Relaxed structures from a DFT study of Si on N's site in InN (P63mc)

They can include metastable forms and reference structures, such as a clean host or a free molecule. Learned potentials proposed many of the starting structures, and made any amorphous part.

A periodic cell (In36N35Si, charge -1), relaxed in r2SCAN:
72
Lattice="10.6423 0 0 5.3212 9.2165 0 0 0 11.4437" pbc="T T T"
In 5.33 5.131 0.022
Si 10.639 2.023 2.103
N 3.617 2.05 2.154
N 7.026 2.046 2.155
N 5.33 5.126 2.181
N 8.85 5.164 2.155
N 12.45 5.17 2.153
N 7.13 8.146 2.156
N 14.151 8.129 2.153
N 10.64 8.187 2.163
In 3.546 4.092 2.83
In 7.111 4.087 2.832
In 5.323 7.19 2.833
In 5.32 1.009 2.853
In 10.654 4.274 2.945
In 8.874 7.165 2.851
In 12.403 7.166 2.853
In 1.952 0.936 2.966
In 8.692 0.921 2.954
N 5.329 1.017 5.021
N 3.563 4.105 5.007
N 7.097 4.104 5.008
N 5.328 7.168 5.009
N 8.886 7.175 5.021
N 12.414 7.174 5.02
N 1.843 0.997 5.144
N 8.818 0.994 5.135
N 10.653 4.157 5.124
In 10.648 2.046 5.623
In 3.596 2.078 5.736
In 7.066 2.075 5.731
In 5.33 5.128 5.71
In 8.842 5.141 5.725
In 12.461 5.142 5.729
In 7.103 8.153 5.733
In 10.651 8.196 5.727
In 14.197 8.153 5.733
N 10.639 2.046 7.828
N 3.581 2.073 7.887
N 7.058 2.072 7.881
N 5.321 5.123 7.886
N 8.831 5.138 7.876
N 12.452 5.135 7.881
N 7.091 8.153 7.884
N 10.64 8.193 7.894
N 14.191 8.152 7.884
In 10.64 4.123 8.447
In 1.795 1.011 8.453
In 8.841 1.01 8.455
In 5.319 1.022 8.604
In 3.556 4.103 8.607
In 7.086 4.101 8.603
In 5.319 7.162 8.606
In 8.867 7.168 8.604
In 12.412 7.168 8.601
N 1.831 1.005 10.598
N 8.822 1.004 10.598
N 10.649 4.173 10.588
N 5.326 1.029 10.76
N 3.554 4.103 10.772
N 7.102 4.1 10.768
N 5.325 7.181 10.771
N 8.869 7.175 10.759
N 12.422 7.176 10.757
In 10.647 2.069 11.117
In 3.53 2.038 11.435
In 7.123 2.036 11.436
In 8.901 5.114 11.434
In 12.397 5.116 11.433
In 7.101 8.236 11.438
In 10.646 8.197 11.439
In 14.192 8.233 11.436

A periodic cell (In36N35Si, charge +1), relaxed in r2SCAN:
72
Lattice="10.6423 0 0 5.3212 9.2165 0 0 0 11.4437" pbc="T T T"
N 9.031 0.858 0.035
In 8.926 5.147 0.008
In 12.437 5.092 0.004
In 7.152 2.068 0.107
In 10.918 2.091 0.143
Si 9.301 0.263 1.651
N 14.219 7.851 1.785
N 3.538 2.061 2.147
N 5.285 5.142 2.13
N 7.11 8.207 2.144
N 12.368 5.104 2.171
N 8.883 5.2 2.16
N 10.689 8.245 2.151
N 6.991 2.208 2.266
In 1.655 1.107 2.686
In 3.528 4.1 2.832
In 7.071 4.262 2.846
In 5.377 7.14 2.83
In 8.909 7.227 2.836
In 12.407 7.152 2.808
In 5.3 1.066 2.868
In 10.607 4.044 2.864
In 8.852 1.854 3.439
N 1.745 1.089 4.889
N 5.295 1.07 5.029
N 3.566 4.138 4.996
N 7.119 4.171 5.025
N 5.32 7.219 4.991
N 8.889 7.214 4.998
N 12.446 7.238 4.975
N 10.679 4.208 5.063
N 8.834 1.159 5.519
In 7.12 8.266 5.617
In 3.517 2.089 5.673
In 5.323 5.163 5.691
In 8.889 5.186 5.733
In 12.462 5.187 5.686
In 10.65 8.242 5.682
In 14.203 8.214 5.693
In 6.921 2.19 5.825
In 10.781 2.192 5.78
N 3.575 2.068 7.847
N 5.358 5.096 7.847
N 12.442 5.102 7.848
N 7.146 8.229 7.782
N 10.644 8.238 7.84
N 10.722 2.078 7.941
N 8.896 5.137 7.903
N 7.061 2.102 7.98
N 14.211 8.154 7.969
In 8.886 1.057 8.072
In 5.438 7.141 8.45
In 12.347 7.133 8.474
In 1.839 1.017 8.57
In 5.312 1.034 8.608
In 3.572 4.108 8.56
In 7.13 4.142 8.636
In 10.668 4.124 8.601
In 8.889 7.196 8.551
N 5.479 7.091 10.606
N 12.335 7.088 10.628
N 1.909 0.999 10.7
N 3.583 4.109 10.732
N 8.922 7.178 10.716
N 5.432 1.037 10.765
N 7.173 4.073 10.788
N 10.669 4.051 10.761
In 14.221 7.907 10.942
In 3.646 2.06 11.433
In 5.378 5.093 11.422
In 7.154 8.185 11.422
In 10.675 8.208 11.43

A periodic cell (In36N35Si, charge +3), relaxed in r2SCAN:
72
Lattice="10.6423 0 0 5.3212 9.2165 0 0 0 11.4437" pbc="T T T"
In 8.877 5.144 0.01
In 7.137 2.048 0.122
Si 9.808 0.439 1.453
N 14.313 8.245 2.018
N 5.223 5.154 2.124
N 7.157 8.109 2.144
N 3.448 2.051 2.157
N 8.846 5.152 2.168
N 12.354 5.151 2.169
N 10.688 8.245 2.15
N 6.995 2.167 2.276
In 1.788 0.907 2.833
In 3.485 4.105 2.845
In 12.446 7.243 2.818
In 5.279 1.056 2.873
In 10.593 4.171 2.94
In 7.001 4.25 2.858
In 5.371 7.138 2.869
In 8.951 7.176 2.851
In 8.858 1.878 3.346
N 1.744 1.052 4.992
N 5.301 1.055 5.026
N 3.56 4.125 4.996
N 7.104 4.146 5.023
N 5.332 7.194 5.015
N 8.911 7.197 5.005
N 12.455 7.24 4.973
N 10.675 4.172 5.126
N 8.859 1.159 5.372
In 3.544 2.092 5.69
In 5.316 5.145 5.717
In 8.855 5.176 5.734
In 12.481 5.198 5.692
In 7.128 8.193 5.669
In 10.661 8.234 5.706
In 14.218 8.223 5.665
In 10.749 2.15 5.836
In 6.949 2.155 5.813
N 3.606 2.071 7.848
N 12.467 5.134 7.846
N 7.134 8.163 7.817
N 5.342 5.09 7.872
N 8.846 5.147 7.887
N 10.65 8.226 7.868
N 14.218 8.156 7.893
N 7.074 2.087 7.97
N 10.704 2.068 8.121
In 8.86 1.017 8.173
In 1.922 0.952 8.484
In 10.657 4.234 8.495
In 5.388 7.132 8.496
In 12.39 7.166 8.498
In 5.331 1.025 8.629
In 3.565 4.1 8.578
In 7.11 4.128 8.64
In 8.899 7.183 8.574
N 1.908 0.965 10.656
N 3.548 4.09 10.746
N 10.631 4.153 10.687
N 5.404 7.099 10.663
N 12.329 7.101 10.673
N 8.892 7.172 10.733
N 5.406 1.039 10.789
In 10.78 2.083 10.755
N 7.146 4.051 10.795
In 14.168 7.895 11.151
N 9.071 0.919 11.372
In 3.599 2.05 11.432
In 5.35 5.069 11.416
In 12.407 5.077 11.442
In 7.122 8.17 11.423
In 10.639 8.209 11.437

A periodic cell (In36N35Si, atomic moments summing to 0.6 μB), relaxed in r2SCAN:
72
Lattice="10.6423 0 0 5.3212 9.2165 0 0 0 11.4437" pbc="T T T"
In 5.326 5.126 0.006
Si 10.644 2.038 2.066
N 8.827 5.178 2.145
N 7.129 8.117 2.145
N 3.565 2.035 2.161
N 7.064 2.05 2.158
N 5.307 5.109 2.168
N 12.419 5.145 2.155
N 10.654 8.2 2.158
N 14.173 8.152 2.154
In 3.53 4.089 2.84
In 7.096 4.107 2.837
In 5.33 7.162 2.838
In 12.405 7.16 2.849
In 5.313 1.016 2.852
In 8.89 7.174 2.85
In 1.933 0.866 2.984
In 8.651 0.886 3.02
In 10.598 4.295 2.963
N 5.337 1.026 5.012
N 3.558 4.104 5.006
N 7.098 4.109 5.005
N 5.333 7.165 5.007
N 8.894 7.184 5.015
N 12.423 7.183 5.011
N 1.832 0.997 5.138
N 8.833 1.003 5.149
N 10.649 4.158 5.124
In 3.597 2.078 5.734
In 7.065 2.09 5.744
In 10.658 2.059 5.664
In 5.326 5.125 5.715
In 8.838 5.153 5.73
In 12.46 5.15 5.728
In 7.107 8.146 5.739
In 14.207 8.146 5.745
In 10.658 8.204 5.728
N 3.584 2.07 7.882
N 7.066 2.072 7.889
N 10.646 2.05 7.856
N 5.319 5.121 7.886
N 8.831 5.143 7.876
N 12.453 5.141 7.876
N 7.095 8.151 7.884
N 10.65 8.198 7.893
N 14.196 8.157 7.891
In 10.64 4.138 8.446
In 1.807 1.005 8.454
In 8.843 1.011 8.465
In 5.323 1.025 8.604
In 3.553 4.101 8.599
In 7.087 4.106 8.6
In 5.324 7.159 8.603
In 8.876 7.173 8.597
In 12.416 7.169 8.601
N 1.839 0.997 10.6
N 8.831 1.005 10.616
N 10.648 4.179 10.589
N 5.331 1.034 10.767
N 3.548 4.098 10.769
N 7.103 4.101 10.766
N 5.328 7.176 10.769
N 8.879 7.178 10.754
N 12.428 7.177 10.762
In 10.662 2.072 11.065
In 3.532 2.037 11.424
In 7.126 2.043 11.421
In 8.897 5.12 11.423
In 12.397 5.117 11.422
In 7.106 8.223 11.425
In 10.651 8.198 11.432
In 14.199 8.226 11.422

A periodic cell (In36N35Si, charge +2, atomic moments summing to 0.6 μB), relaxed in r2SCAN:
72
Lattice="10.6423 0 0 5.3212 9.2165 0 0 0 11.4437" pbc="T T T"
N 9.08 0.927 0.035
In 3.605 2.051 0.002
In 8.905 5.141 0.027
In 12.431 5.088 0.013
In 7.144 8.163 0.006
In 7.144 2.047 0.143
Si 9.655 0.434 1.628
N 14.311 8.094 1.946
N 5.247 5.138 2.104
N 10.693 8.24 2.141
N 3.449 2.05 2.16
N 8.88 5.149 2.182
N 12.387 5.157 2.176
N 7.166 8.133 2.168
N 6.94 2.184 2.288
In 1.616 1.02 2.725
In 3.511 4.098 2.839
In 7.026 4.259 2.832
In 5.401 7.116 2.849
In 12.453 7.236 2.799
In 5.24 1.042 2.869
In 10.642 4.086 2.906
In 8.958 7.184 2.854
In 8.769 1.875 3.452
N 1.719 1.062 4.946
N 5.28 1.044 5.025
N 3.573 4.129 4.997
N 7.113 4.142 5.007
N 5.337 7.188 5
N 8.916 7.197 5.009
N 12.458 7.253 4.962
N 10.679 4.177 5.12
N 8.843 1.167 5.526
In 3.511 2.079 5.648
In 7.134 8.222 5.615
In 5.327 5.147 5.715
In 8.867 5.174 5.718
In 12.477 5.205 5.658
In 10.664 8.228 5.707
In 14.227 8.201 5.676
In 6.883 2.177 5.829
In 10.782 2.174 5.862
N 3.595 2.068 7.823
N 12.468 5.141 7.82
N 7.139 8.175 7.777
N 5.352 5.093 7.874
N 8.855 5.141 7.879
N 10.658 8.227 7.872
N 14.224 8.155 7.913
In 8.844 1.039 8.04
N 7.044 2.104 7.975
N 10.706 2.072 8.15
In 1.923 0.946 8.498
In 10.668 4.244 8.519
In 5.407 7.143 8.485
In 12.397 7.162 8.51
In 5.315 1.03 8.631
In 3.561 4.099 8.552
In 8.893 7.183 8.558
In 7.122 4.133 8.651
N 5.44 7.102 10.644
N 1.915 0.956 10.66
N 3.557 4.088 10.724
N 10.656 4.146 10.695
N 12.364 7.109 10.674
N 8.908 7.166 10.721
N 5.411 1.039 10.789
In 10.772 2.062 10.792
N 7.163 4.053 10.806
In 14.213 7.925 11.134
In 5.356 5.075 11.397
In 10.658 8.2 11.431

A periodic cell (In36N35Si, charge +5), relaxed in r2SCAN:
72
Lattice="10.6423 0 0 5.3212 9.2165 0 0 0 11.4437" pbc="T T T"
In 8.76 5.153 0.03
In 7.07 8.089 0.035
N 10.61 8.171 2.024
N 7.074 2.057 2.061
N 5.324 5.12 2.06
N 14.187 8.167 2.064
N 3.542 2.055 2.184
N 8.857 5.094 2.196
N 12.412 5.104 2.182
N 7.074 8.187 2.206
In 1.734 1.042 2.619
In 8.804 0.986 2.602
In 10.636 4.014 2.58
In 5.334 0.963 2.742
In 12.369 7.203 2.742
In 3.585 4.12 2.781
In 7.053 4.091 2.8
In 5.295 7.133 2.799
In 8.887 7.169 2.837
Si 10.53 1.982 4.783
N 5.396 0.969 4.914
N 9.06 1.133 4.871
N 12.407 7.264 4.913
N 1.435 1.215 5.036
N 3.554 4.103 4.955
N 7.083 4.088 4.955
N 5.304 7.158 4.953
N 8.85 7.154 4.998
N 10.646 3.692 5.067
In 3.704 2.054 5.487
In 12.496 5.257 5.486
In 7.14 2.071 5.62
In 8.852 5.065 5.645
In 7.037 8.197 5.638
In 14.231 8.221 5.619
In 5.342 5.132 5.676
In 10.612 8.176 5.689
In 11.919 2.792 6.9
N 3.331 2.056 7.702
N 12.317 4.937 7.707
N 7.054 2.025 7.766
N 5.292 5.104 7.827
N 8.816 5.101 7.799
N 7.05 8.156 7.789
N 10.59 8.164 7.838
N 14.15 8.171 7.765
In 5.281 1.011 8.465
In 8.796 0.983 8.483
N 10.697 2.076 8.474
In 7.054 4.07 8.505
In 5.278 7.149 8.504
In 8.805 7.133 8.497
In 12.383 7.142 8.465
In 3.573 4.113 8.562
In 1.876 0.756 8.817
In 10.463 4.317 8.825
N 5.266 1.025 10.623
N 12.387 7.127 10.626
N 8.786 0.98 10.688
N 3.516 4.08 10.698
N 7.081 4.088 10.664
N 8.823 7.144 10.67
N 5.308 7.165 10.665
N 1.799 0.964 10.948
In 10.602 2.026 10.891
N 10.604 4.152 10.963
In 7.038 2.051 11.32
In 5.311 5.117 11.337
In 14.162 8.146 11.322
In 10.605 8.176 11.294
In 3.581 2.066 11.439
In 12.451 5.149 11.439

A periodic cell (In36N35Si, charge +4, atomic moments summing to 0.6 μB), relaxed in r2SCAN:
72
Lattice="10.6423 0 0 5.3212 9.2165 0 0 0 11.4437" pbc="T T T"
N 3.536 2.074 2.128
N 7.095 2.072 2.126
N 5.319 5.106 2.114
N 8.866 5.128 2.13
N 12.412 5.122 2.131
N 7.111 8.194 2.078
N 10.641 8.217 2.118
N 14.166 8.189 2.069
In 8.89 1.048 2.572
In 1.744 1.052 2.587
In 5.319 7.156 2.615
In 5.314 1.018 2.799
In 3.535 4.122 2.802
In 7.102 4.123 2.799
In 10.633 4.097 2.753
In 8.883 7.188 2.777
In 12.393 7.186 2.777
Si 10.635 0.103 4.498
N 10.635 4.156 4.92
N 8.902 7.173 4.945
N 12.377 7.174 4.944
N 5.312 7.609 4.907
N 1.481 0.929 4.954
N 9.147 0.918 4.969
N 5.319 1.036 4.966
N 3.53 4.126 4.97
N 7.109 4.123 4.967
In 3.562 2.081 5.659
In 7.083 2.075 5.653
In 5.321 5.08 5.667
In 8.875 5.157 5.672
In 12.4 5.156 5.67
In 10.641 8.208 5.683
In 7.307 8.101 5.888
In 13.975 8.092 5.893
In 10.638 2.362 5.962
N 3.51 2.056 7.8
N 7.11 2.056 7.799
N 8.871 5.143 7.832
N 12.391 5.141 7.827
N 5.31 5.165 7.794
N 10.633 8.211 7.833
N 10.635 2.101 8.023
N 7.104 8.212 7.962
N 14.165 8.21 7.967
In 5.31 1.042 8.502
In 3.525 4.122 8.502
In 7.093 4.12 8.501
In 1.786 1.052 8.614
In 8.836 1.054 8.606
In 10.63 4.188 8.636
In 5.314 7.171 8.582
In 8.905 7.167 8.593
In 12.36 7.165 8.592
N 5.318 1.052 10.671
N 3.543 4.122 10.668
N 7.095 4.122 10.668
N 5.324 7.176 10.729
N 8.893 7.183 10.73
N 12.392 7.182 10.728
N 1.773 1.059 10.786
N 8.86 1.059 10.776
N 10.639 4.15 10.785
In 10.636 2.103 11.337
In 7.114 8.188 11.348
In 14.172 8.188 11.336
In 3.576 2.095 11.373
In 7.059 2.095 11.37
In 5.319 5.119 11.36
In 8.841 5.153 11.413
In 12.438 5.151 11.41
In 10.643 8.233 11.401

A periodic cell (In70N69Si, charge +5), relaxed in r2SCAN:
140
Lattice="10.6423 6.1444 -5.7219 3.5474 12.2887 5.7219 12.4161 -3.0722 5.7219" pbc="T T T"
N 8.879 5.094 -3.569
N 12.374 5.163 -3.523
In 8.771 7.109 -3.006
In 12.366 7.212 -2.977
In 7.081 4.076 -2.862
In 10.634 4.062 -2.853
Si 10.509 8.113 -0.872
N 9.045 7.267 -0.776
N 1.807 1.016 -0.664
N 7.14 4.134 -0.698
N 10.645 4.103 -0.694
N 17.72 4.081 -0.68
N 14.122 4.157 -0.651
N 16.038 7.117 -0.728
N 14.206 10.246 -0.714
N 12.413 13.394 -0.728
N 21.268 4.081 -0.626
N 12.062 7.356 -0.636
N 10.635 9.833 -0.626
In 14.413 8.213 -0.114
In 12.543 11.437 -0.117
In 10.641 2.043 -0.002
In 3.577 2.071 -0.002
In 7.123 2.064 -0.016
In 14.183 2.064 0.009
In 5.353 5.135 -0.012
In 8.907 5.122 0.009
In 15.955 5.08 0.011
In 19.47 5.13 -0.028
In 12.349 5.154 0.049
In 7.118 8.22 0.009
In 17.783 8.212 0.01
In 8.869 11.184 0.049
In 16.018 11.292 0.011
In 14.233 14.358 0.01
In 12.001 8.971 1.149
N 14.003 8.223 2.074
N 12.351 11.081 2.073
N 5.285 -1.027 2.236
N 3.524 2.048 2.205
N 10.631 2.049 2.169
N 14.196 2.047 2.181
N 17.741 2.047 2.181
N 7.107 2.067 2.154
N 1.763 5.093 2.207
N 5.344 5.13 2.157
N 12.408 5.097 2.197
N 15.945 5.134 2.178
N 19.496 5.136 2.152
N 8.888 5.153 2.156
N 21.305 8.127 2.199
N 7.137 8.189 2.156
N 17.7 8.197 2.175
N 19.52 11.235 2.208
N 8.848 11.264 2.198
N 15.965 11.262 2.176
N 10.649 14.309 2.178
N 14.179 14.297 2.175
N 17.72 14.352 2.208
N 10.72 8.233 2.599
In 23.074 7.083 2.733
In 5.358 1.019 2.821
In 12.414 1.056 2.839
In 3.588 4.117 2.815
In 12.406 13.281 2.85
In 8.865 1.035 2.877
In 15.965 1.021 2.862
In 7.115 4.112 2.853
In 10.619 4.076 2.886
In 14.197 4.073 2.88
In 17.715 4.09 2.86
In 5.348 7.173 2.853
In 8.881 7.172 2.897
In 15.933 7.17 2.85
In 19.48 7.172 2.867
In 7.069 10.226 2.888
In 17.738 10.242 2.897
In 21.283 10.2 2.906
In 14.247 10.271 2.949
In 8.856 13.326 2.879
In 15.969 13.308 2.897
In 19.497 13.3 2.89
In 17.707 16.395 2.905
In 12.434 6.972 3.166
In 10.486 10.349 3.168
N 8.879 1.027 5.043
N 15.989 1.034 5.045
N 7.107 4.097 5.024
N 17.794 4.112 5.024
N 5.333 7.173 5.024
N 15.948 7.183 5.006
N 19.522 7.163 5.027
N 3.56 10.24 5.044
N 12.426 13.286 5.005
N 23.041 13.3 5.043
N 12.43 1.049 5.061
N 10.645 4.09 5.052
N 14.209 4.097 5.054
N 8.862 7.16 5.067
N 21.308 10.145 5.072
N 7.095 10.24 5.055
N 14.197 10.24 5.085
N 17.736 10.236 5.063
N 8.884 13.323 5.053
N 15.963 13.307 5.064
N 19.498 13.3 5.059
N 12.448 7.13 5.251
N 10.629 10.28 5.252
In 12.424 -1.024 5.426
In 10.634 2.05 5.731
In 14.228 2.057 5.721
In 15.993 5.13 5.708
In 17.735 8.188 5.72
In 5.322 11.25 5.732
In 19.524 11.244 5.731
In 23.024 11.272 5.732
In 21.274 14.327 5.729
In 24.824 14.29 5.695
In 8.877 5.121 5.758
In 12.421 5.051 5.814
In 7.104 8.194 5.759
In 10.625 8.178 5.778
In 14.222 8.198 5.812
In 8.816 11.299 5.814
In 12.441 11.284 5.812
In 15.984 11.272 5.784
N 15.987 5.114 7.877
N 10.623 8.178 7.937
N 17.735 8.174 7.891
N 19.516 11.265 7.903
N 12.397 5.086 7.958
N 14.192 8.18 7.965
N 12.408 11.268 7.965
N 15.961 11.259 7.979
In 14.204 4.123 8.543
In 12.394 7.153 8.592
In 15.973 7.154 8.6
In 10.621 10.224 8.592
In 14.165 10.223 8.604
In 17.767 10.216 8.56

A periodic cell (In70N69Si, charge +4, atomic moments summing to 0.6 μB), relaxed in r2SCAN:
140
Lattice="10.6423 6.1444 -5.7219 3.5474 12.2887 5.7219 12.4161 -3.0722 5.7219" pbc="T T T"
N 8.853 5.112 -3.617
N 12.439 5.11 -3.621
In 10.645 4.064 -3.06
In 8.937 7.193 -3.096
In 12.357 7.185 -3.084
In 7.081 4.093 -2.895
Si 10.637 6.245 -1.159
N 10.641 4.539 -0.78
N 1.768 1.027 -0.68
N 7.024 4.055 -0.72
N 14.254 4.063 -0.709
N 17.757 4.095 -0.694
N 9.159 7.05 -0.689
N 12.121 7.051 -0.697
N 15.909 7.153 -0.691
N 14.155 10.214 -0.692
N 10.642 10.322 -0.742
N 12.419 13.329 -0.702
N 17.719 10.227 -0.639
In 7.051 2.008 0.008
In 10.641 1.974 0.015
In 14.227 2.015 0.01
In 3.554 2.057 -0.034
In 5.27 5.112 0.005
In 16.013 5.109 0.015
In 19.504 5.14 -0.03
In 7.092 8.203 0
In 14.2 8.207 0.017
In 17.709 8.181 0.022
In 8.849 11.322 0.001
In 12.435 11.319 0.007
In 15.947 11.253 0.024
In 14.203 14.318 -0.031
In 8.637 4.986 0.201
In 12.639 4.993 0.206
In 10.643 8.516 0.278
N 10.627 2.091 2.148
N 7.131 8.162 2.141
N 5.316 -1.025 2.181
N 7.059 2.048 2.175
N 3.503 2.051 2.165
N 14.189 2.061 2.174
N 17.735 2.05 2.162
N 1.758 5.102 2.169
N 5.311 5.105 2.171
N 15.989 5.117 2.181
N 19.558 5.128 2.168
N 14.162 8.174 2.158
N 17.727 8.177 2.184
N 21.287 8.178 2.175
N 15.95 11.249 2.186
N 8.884 11.26 2.162
N 12.409 11.259 2.172
N 19.507 11.251 2.191
N 10.642 14.335 2.166
N 14.194 14.307 2.164
N 17.733 14.331 2.182
N 8.84 5.101 2.28
N 12.443 5.111 2.285
N 10.645 8.226 2.334
In 12.415 1.044 2.841
In 15.965 1.021 2.847
In 23.052 7.16 2.818
In 7.115 10.227 2.841
In 8.863 13.315 2.849
In 12.404 13.312 2.849
In 17.747 16.374 2.843
In 5.293 1.006 2.862
In 8.845 1.043 2.866
In 3.532 4.104 2.862
In 7.036 4.064 2.942
In 10.642 4.098 2.93
In 14.253 4.074 2.936
In 17.765 4.083 2.851
In 5.334 7.155 2.861
In 8.858 7.163 2.941
In 12.433 7.173 2.949
In 15.958 7.162 2.878
In 19.507 7.18 2.864
In 14.179 10.235 2.877
In 17.733 10.232 2.869
In 21.29 10.247 2.863
In 15.976 13.295 2.856
In 19.516 13.305 2.862
In 10.643 10.314 2.971
N 8.847 1.041 5.031
N 15.94 1.024 5.018
N 12.397 1.05 5.022
N 17.792 4.081 5.021
N 5.331 7.143 5.028
N 19.542 7.146 5.032
N 15.971 7.169 5.041
N 3.556 10.224 5.026
N 7.116 10.208 5.005
N 14.192 10.247 5.041
N 17.74 10.238 5.039
N 21.285 10.261 5.026
N 8.847 13.291 5.022
N 15.964 13.346 5.031
N 19.524 13.306 5.029
N 23.047 13.307 5.015
N 12.413 13.351 5.025
N 10.651 -2.038 5.058
N 10.648 4.104 5.072
N 14.221 4.099 5.079
N 8.876 7.162 5.08
N 12.431 7.175 5.088
N 10.655 10.266 5.106
In 12.42 -0.992 5.626
In 5.346 11.236 5.64
In 24.822 14.312 5.642
In 10.617 2.058 5.731
In 14.184 2.051 5.723
In 12.433 5.121 5.747
In 15.998 5.126 5.734
In 7.092 8.176 5.739
In 17.743 8.191 5.726
In 8.852 11.256 5.74
In 15.971 11.26 5.724
In 19.511 11.268 5.721
In 23.059 11.272 5.715
In 21.29 14.334 5.711
In 8.86 5.112 5.754
In 10.649 8.199 5.753
In 14.208 8.203 5.758
In 12.436 11.277 5.755
N 12.421 5.114 7.904
N 15.983 5.103 7.896
N 10.639 8.197 7.911
N 14.198 8.198 7.925
N 17.752 8.182 7.899
N 12.424 11.287 7.918
N 15.963 11.282 7.9
N 19.508 11.264 7.894
In 14.192 4.099 8.574
In 12.411 7.165 8.573
In 15.972 7.154 8.572
In 10.646 10.243 8.577
In 14.193 10.249 8.579
In 17.738 10.239 8.558

A periodic cell (In36N35Si, charge +5), relaxed in r2SCAN:
72
Lattice="10.6423 0 0 5.3212 9.2165 0 0 0 11.4437" pbc="T T T"
In 5.349 5.133 0.001
Si 8.846 1.006 1.654
N 3.504 2.112 2.096
N 12.455 5.044 2.096
N 10.649 8.191 2.117
N 7.419 1.85 2.243
N 8.949 5.09 2.15
N 5.394 5.158 2.161
N 7.114 8.273 2.153
N 14.18 8.568 2.245
In 5.19 1.011 2.681
In 12.345 7.055 2.683
In 1.681 1.11 2.805
In 10.674 3.973 2.81
In 3.623 4.136 2.834
In 7.187 4.069 2.821
In 8.87 7.163 2.828
In 5.346 7.259 2.816
In 7.734 0.369 4.025
N 5.576 1.03 4.88
N 12.55 7.388 4.88
N 1.82 1.076 4.977
N 3.632 4.144 4.978
N 7.164 4.138 4.972
N 10.712 4.115 4.981
N 5.394 7.202 4.965
N 8.935 7.208 4.971
In 3.633 2.087 5.597
In 5.408 5.169 5.649
In 8.934 5.171 5.641
In 12.494 5.176 5.6
In 7.168 8.224 5.635
N 8.854 1.012 5.713
In 10.661 8.203 5.705
In 10.746 2.111 5.761
In 7.006 2.324 6.003
In 14.386 7.975 5.997
N 3.636 2.078 7.756
N 5.386 5.152 7.82
N 8.899 5.165 7.8
N 12.491 5.177 7.758
N 7.147 8.193 7.793
N 10.693 8.219 7.848
In 8.885 1.028 8.08
N 10.722 2.093 8.08
N 14.259 8.131 8.149
N 7.082 2.132 8.156
In 1.926 0.99 8.443
In 10.693 4.244 8.447
In 3.611 4.129 8.47
In 8.908 7.192 8.522
In 5.291 1.01 8.586
In 7.153 4.244 8.617
In 5.481 7.139 8.616
In 12.393 7.146 8.587
N 1.868 1.003 10.628
N 3.61 4.129 10.649
N 10.676 4.186 10.635
In 10.744 2.106 10.738
N 8.894 7.181 10.695
N 5.316 1.023 10.761
N 7.155 4.176 10.78
N 5.421 7.174 10.78
N 12.412 7.161 10.763
In 7.042 2.129 11.132
In 14.235 8.1 11.136
N 8.957 1.071 11.367
In 3.545 2.111 11.366
In 12.474 5.085 11.368
In 8.942 5.166 11.438
In 7.171 8.231 11.437
In 10.638 8.189 11.396

A periodic cell (In36N35Si, charge +5), relaxed in HSE06:
72
Lattice="10.6423 0 0 5.3212 9.2165 0 0 0 11.4437" pbc="T T T"
In 8.771 5.147 0.015
In 7.068 8.101 0.018
N 7.078 2.053 2.062
N 5.32 5.118 2.087
N 10.612 8.172 2.053
N 14.186 8.175 2.065
N 3.527 2.047 2.164
N 8.864 5.09 2.179
N 12.4 5.097 2.161
N 7.072 8.195 2.184
In 8.784 0.977 2.63
In 10.635 4.034 2.625
In 1.745 1.033 2.657
In 5.327 0.976 2.736
In 12.378 7.19 2.737
In 3.569 4.11 2.769
In 7.063 4.088 2.799
In 5.297 7.144 2.798
In 8.873 7.162 2.83
Si 10.523 1.978 4.773
N 5.395 0.983 4.913
N 9.052 1.128 4.867
N 3.558 4.104 4.942
N 12.419 7.255 4.913
N 1.421 1.217 5.048
N 7.093 4.089 4.955
N 5.313 7.165 4.954
N 8.845 7.152 4.993
N 10.642 3.682 5.083
In 3.724 2.073 5.516
In 12.524 5.265 5.517
In 7.143 2.078 5.63
In 14.24 8.219 5.628
In 5.347 5.133 5.663
In 8.848 5.07 5.665
In 7.04 8.193 5.657
In 10.614 8.177 5.664
In 11.915 2.79 6.884
N 3.322 2.062 7.7
N 12.318 4.927 7.708
N 7.053 2.027 7.773
N 5.279 5.095 7.815
N 8.797 5.114 7.813
N 7.052 8.133 7.803
N 10.593 8.165 7.815
N 14.153 8.167 7.771
In 5.293 0.997 8.474
In 8.799 0.983 8.48
N 10.694 2.075 8.451
In 7.039 4.073 8.522
In 5.274 7.132 8.52
In 8.818 7.141 8.517
In 12.379 7.159 8.473
In 3.563 4.106 8.57
In 1.867 0.753 8.781
In 10.456 4.313 8.789
N 5.275 1.022 10.628
N 12.389 7.135 10.63
N 8.799 0.987 10.676
N 3.52 4.082 10.704
N 7.073 4.091 10.676
N 8.829 7.148 10.684
N 5.306 7.157 10.676
N 1.803 0.963 10.894
In 10.616 2.033 10.868
N 10.604 4.155 10.905
In 7.049 2.052 11.322
In 10.608 8.176 11.322
In 14.168 8.155 11.324
In 3.573 2.058 11.422
In 5.308 5.116 11.367
In 12.44 5.144 11.422
